Relaxed structures: GaN

In GaN, every Ga atom was replaced by Sc or In. Each began in the structure of GaN, and the atoms and the lattice relaxed within its symmetry.

GaN (P42/mnm), relaxed in r2SCAN (VASP):
{"group": "P4_2/mnm", "cell": {"a": 5.477, "c": 3.189}, "sites": [["Ga", "4f", 0.1789, 0.1789, 0], ["N", "4g", 0.183, 0.817, 0]]}

GaN (P42/mnm), relaxed in PBEsol (VASP):
{"group": "P4_2/mnm", "cell": {"a": 5.469, "c": 3.182}, "sites": [["Ga", "4f", 0.1795, 0.1795, 0], ["N", "4g", 0.1825, 0.8175, 0]]}

GaN (P42/mnm), relaxed in r2SCAN+rVV10 (VASP):
{"group": "P4_2/mnm", "cell": {"a": 5.463, "c": 3.186}, "sites": [["Ga", "4f", 0.179, 0.179, 0], ["N", "4g", 0.1832, 0.8168, 0]]}

ScN (P42/mnm), unstable to distortion according to a learned potential, relaxed in r2SCAN (VASP):
{"group": "P4_2/mnm", "cell": {"a": 5.767, "c": 3.59}, "sites": [["N", "4g", 0.182, 0.818, 0], ["Sc", "4f", 0.1849, 0.1849, 0]]}

ScN (P42/mnm), unstable to distortion according to a learned potential, relaxed in PBEsol (VASP):
{"group": "P4_2/mnm", "cell": {"a": 5.681, "c": 3.601}, "sites": [["N", "4g", 0.1826, 0.8174, 0], ["Sc", "4f", 0.1867, 0.1867, 0]]}

InN (P42/mnm), relaxed in r2SCAN+rVV10 (VASP):
{"group": "P4_2/mnm", "cell": {"a": 6.049, "c": 3.55}, "sites": [["In", "4f", 0.1831, 0.1831, 0], ["N", "4g", 0.1794, 0.8206, 0]]}

ScN (P42/mnm), held on the lattice of GaN, relaxed in r2SCAN (VASP):
{"group": "P4_2/mnm", "cell": {"a": 5.477, "c": 3.189}, "sites": [["N", "4g", 0.1777, 0.8223, 0], ["Sc", "4f", 0.1833, 0.1833, 0]]}

ScN (P42/mnm), held on the lattice of GaN, relaxed in PBEsol (VASP):
{"group": "P4_2/mnm", "cell": {"a": 5.469, "c": 3.182}, "sites": [["N", "4g", 0.1767, 0.8233, 0], ["Sc", "4f", 0.1838, 0.1838, 0]]}

ScN (P42/mnm), held on the lattice of GaN, relaxed in HSE06 (VASP):
{"group": "P4_2/mnm", "cell": {"a": 5.47, "c": 3.181}, "sites": [["N", "4g", 0.1775, 0.8225, 0], ["Sc", "4f", 0.1833, 0.1833, 0]]}
